Relaxed structures: W2Mo

Films of W2Mo were cut with (010) or (100) faces. Each has the bulk's composition, and bare surfaces. Indices refer to the conventional cell of the ordered crystal (Cmmm). On the cubic axes of the simpler crystal in which Mo and W aren't told apart, (010) is of the type {100} and (100) is of the type {110}. The in-plane lattice was held at the bulk's, and all atoms relaxed.

The (100) surface of W2Mo (Cmmm), 9.0 Å film, relaxed in PBE (VASP):
24
Lattice="4.4889 0 0 0 9.5395 0 0 0 19.7388" pbc="T T F"
W 2.244 0 6.586
W 0 1.579 6.568
Mo 2.244 3.176 6.558
W 0 4.77 6.575
Mo 2.244 6.364 6.558
W 0 7.96 6.568
W 0 0 8.75
Mo 2.244 1.587 8.739
W 0 3.175 8.738
W 2.244 4.77 8.728
W 0 6.364 8.738
Mo 2.244 7.953 8.739
W 2.244 0 11.011
W 0 1.594 11.001
Mo 2.244 3.183 11
W 0 4.77 10.989
Mo 2.244 6.357 11
W 0 7.945 11.001
W 0 0 13.164
Mo 2.244 1.594 13.181
W 0 3.191 13.17
W 2.244 4.77 13.153
W 0 6.349 13.17
Mo 2.244 7.946 13.181
